Relaxed structures: YSc2N3

Films of YSc2N3 with (100) faces were cut to different thicknesses. Each has the bulk's composition, and bare surfaces. Indices refer to the conventional cell of the ordered crystal (P4/nmm). On the cubic axes of the simpler crystal in which Sc and Y aren't told apart, (100) is of the type {110}. The in-plane lattice was held at the bulk's, and all atoms relaxed.

YSc2N3 (P4/nmm), relaxed in PBEsol (VASP):
{"group": "P4/nmm", "origin": 2, "cell": {"a": 3.275, "c": 13.778}, "sites": [["N", "2c", 0.25, 0.25, 0.0927], ["N", "2c", 0.25, 0.25, 0.4197], ["N", "2c", 0.25, 0.25, 0.7383], ["Sc", "2c", 0.25, 0.25, 0.2612], ["Sc", "2c", 0.25, 0.25, 0.5798], ["Y", "2c", 0.25, 0.25, 0.9089]]}

The (100) surface of YSc2N3 (P4/nmm), 4.9 Å film, relaxed in r2SCAN (VASP):
18
Lattice="3.3025 0 0 0 13.8957 0 0 0 16.2748" pbc="T T F"
Y 1.651 1.416 6.492
N 1.651 12.385 6.528
N 1.651 3.603 6.628
Sc 1.651 5.912 6.65
N 1.651 7.984 6.627
Sc 1.651 10.33 6.642
N 0 1.298 8.137
Sc 0 3.65 8.137
N 0 5.84 8.137
Sc 0 8.076 8.137
N 0 10.268 8.137
Y 0 12.659 8.137
N 1.651 3.603 9.647
Sc 1.651 5.912 9.625
N 1.651 7.984 9.648
Sc 1.651 10.33 9.633
N 1.651 12.385 9.747
Y 1.651 1.416 9.783

The (100) surface of YSc2N3 (P4/nmm), 4.9 Å film, relaxed in PBEsol (VASP):
18
Lattice="3.2749 0 0 0 13.7773 0 0 0 16.2748" pbc="T T F"
Y 1.637 1.387 6.503
N 1.637 12.295 6.536
N 1.637 3.576 6.637
N 1.637 7.924 6.636
Sc 1.637 5.851 6.66
Sc 1.637 10.24 6.653
N 0 1.288 8.137
Sc 0 3.613 8.137
N 0 5.79 8.137
Sc 0 8.007 8.137
N 0 10.189 8.137
Y 0 12.557 8.137
N 1.637 3.576 9.637
Sc 1.637 5.851 9.615
N 1.637 7.924 9.639
Sc 1.637 10.24 9.622
N 1.637 12.295 9.739
Y 1.637 1.387 9.772

The (100) surface of YSc2N3 (P4/nmm), 6.5 Å film, relaxed in r2SCAN (VASP):
24
Lattice="3.3025 0 0 0 13.8957 0 0 0 17.9122" pbc="T T F"
Y 1.651 1.295 6.447
N 1.651 12.507 6.574
N 1.651 3.604 6.678
Sc 1.651 5.856 6.718
N 1.651 8.057 6.722
Sc 1.651 10.325 6.711
N 0 1.247 7.894
Sc 0 3.591 7.992
N 0 5.82 8.01
Sc 0 8.078 8.019
N 0 10.302 8.043
Y 0 12.674 8.007
Y 1.651 1.221 9.905
N 1.651 3.594 9.869
Sc 1.651 5.818 9.894
N 1.651 8.075 9.902
Sc 1.651 10.305 9.92
N 1.651 12.649 10.018
Sc 0 3.571 11.201
N 0 5.839 11.19
Sc 0 8.04 11.195
N 0 10.292 11.234
N 0 1.388 11.338
Y 0 12.601 11.465

The (100) surface of YSc2N3 (P4/nmm), 6.5 Å film, relaxed in PBEsol (VASP):
24
Lattice="3.2749 0 0 0 13.7773 0 0 0 17.9122" pbc="T T F"
Y 1.637 1.297 6.461
N 1.637 12.388 6.589
N 1.637 3.573 6.705
Sc 1.637 5.805 6.734
N 1.637 7.984 6.745
Sc 1.637 10.234 6.724
N 0 1.24 7.906
Sc 0 3.56 8.021
N 0 5.77 8.023
Sc 0 8.007 8.04
Y 0 12.57 8.021
N 0 10.216 8.054
Y 1.637 1.207 9.891
N 1.637 3.562 9.859
Sc 1.637 5.77 9.872
N 1.637 8.007 9.889
Sc 1.637 10.218 9.892
N 1.637 12.537 10.006
Sc 0 3.543 11.188
N 0 5.794 11.167
Sc 0 7.972 11.179
N 0 10.204 11.207
N 0 1.389 11.323
Y 0 12.48 11.451

The (100) surface of YSc2N3 (P4/nmm), 8.2 Å film, relaxed in r2SCAN (VASP):
30
Lattice="3.3025 0 0 0 13.8957 0 0 0 19.5496" pbc="T T F"
Y 1.651 1.463 6.442
N 1.651 12.315 6.476
N 1.651 3.634 6.679
Sc 1.651 5.897 6.724
N 1.651 7.987 6.704
Sc 1.651 10.277 6.67
N 0 1.283 7.945
Y 0 12.654 7.954
Sc 0 3.636 8.123
N 0 5.827 8.131
Sc 0 8.084 8.118
N 0 10.277 8.128
Y 1.651 1.2 9.775
N 1.651 3.58 9.775
Sc 1.651 5.883 9.775
N 1.651 8.056 9.775
Sc 1.651 10.339 9.775
N 1.651 12.697 9.775
Sc 0 3.636 11.427
N 0 5.827 11.419
Sc 0 8.084 11.432
N 0 10.277 11.421
N 0 1.283 11.604
Y 0 12.654 11.596
Sc 1.651 5.897 12.825
N 1.651 7.987 12.845
N 1.651 3.634 12.87
Sc 1.651 10.277 12.879
Y 1.651 1.463 13.107
N 1.651 12.315 13.073

The (100) surface of YSc2N3 (P4/nmm), 8.2 Å film, relaxed in PBEsol (VASP):
30
Lattice="3.2749 0 0 0 13.7773 0 0 0 19.5496" pbc="T T F"
Y 1.637 1.448 6.459
N 1.637 12.218 6.498
N 1.637 3.617 6.705
Sc 1.637 5.832 6.749
N 1.637 7.932 6.734
Sc 1.637 10.174 6.702
N 0 1.275 7.958
Y 0 12.556 7.979
Sc 0 3.596 8.142
N 0 5.777 8.146
Sc 0 8.009 8.146
N 0 10.193 8.143
Y 1.637 1.208 9.775
N 1.637 3.558 9.775
Sc 1.637 5.818 9.775
N 1.637 7.991 9.775
Sc 1.637 10.254 9.775
N 1.637 12.564 9.775
Sc 0 3.596 11.408
N 0 5.777 11.404
Sc 0 8.009 11.404
N 0 10.193 11.407
N 0 1.275 11.591
Y 0 12.556 11.57
N 1.637 3.617 12.844
Sc 1.637 5.832 12.801
N 1.637 7.932 12.816
Sc 1.637 10.174 12.847
Y 1.637 1.448 13.091
N 1.637 12.218 13.052

The (100) surface of YSc2N3 (P4/nmm), 9.8 Å film, relaxed in r2SCAN (VASP):
36
Lattice="3.3025 0 0 0 13.8957 0 0 0 21.187" pbc="T T F"
Y 1.651 1.454 6.402
N 1.651 12.329 6.478
N 1.651 3.645 6.699
Sc 1.651 10.264 6.694
Sc 1.651 5.886 6.754
N 1.651 8.005 6.752
N 0 1.28 7.853
Y 0 12.659 7.902
Sc 0 3.635 8.083
N 0 5.822 8.097
Sc 0 8.073 8.103
N 0 10.272 8.097
Y 1.651 1.226 9.789
N 1.651 3.586 9.846
Sc 1.651 10.328 9.829
N 1.651 12.652 9.827
Sc 1.651 5.825 9.877
N 1.651 8.076 9.882
N 0 5.82 11.305
Sc 0 8.07 11.31
N 0 10.309 11.341
N 0 1.243 11.36
Sc 0 3.567 11.358
Y 0 12.67 11.398
N 1.651 3.624 13.09
Sc 1.651 5.823 13.084
N 1.651 8.074 13.09
Sc 1.651 10.261 13.104
Y 1.651 1.237 13.285
N 1.651 12.616 13.334
N 0 5.89 14.435
Sc 0 8.01 14.433
Sc 0 3.631 14.493
N 0 10.251 14.488
N 0 1.567 14.709
Y 0 12.441 14.785

The (100) surface of YSc2N3 (P4/nmm), 9.8 Å film, relaxed in PBEsol (VASP):
36
Lattice="3.2749 0 0 0 13.7773 0 0 0 21.187" pbc="T T F"
Y 1.637 1.443 6.431
N 1.637 12.22 6.508
N 1.637 3.613 6.74
Sc 1.637 10.171 6.725
Sc 1.637 5.83 6.789
N 1.637 7.935 6.791
N 0 1.271 7.879
Y 0 12.555 7.931
Sc 0 3.599 8.12
N 0 5.77 8.125
Sc 0 8.003 8.139
N 0 10.187 8.119
Y 1.637 1.213 9.791
Sc 1.637 10.245 9.83
N 1.637 12.543 9.831
N 1.637 3.553 9.856
Sc 1.637 5.775 9.881
N 1.637 8.006 9.888
N 0 5.771 11.3
Sc 0 8.002 11.306
N 0 10.224 11.331
N 0 1.234 11.356
Sc 0 3.532 11.357
Y 0 12.564 11.397
Sc 1.637 5.775 13.048
N 1.637 3.59 13.068
N 1.637 8.007 13.062
Sc 1.637 10.178 13.067
Y 1.637 1.222 13.256
N 1.637 12.506 13.308
N 0 5.842 14.396
Sc 0 7.947 14.398
N 0 10.165 14.447
Sc 0 3.607 14.462
N 0 1.557 14.679
Y 0 12.335 14.756
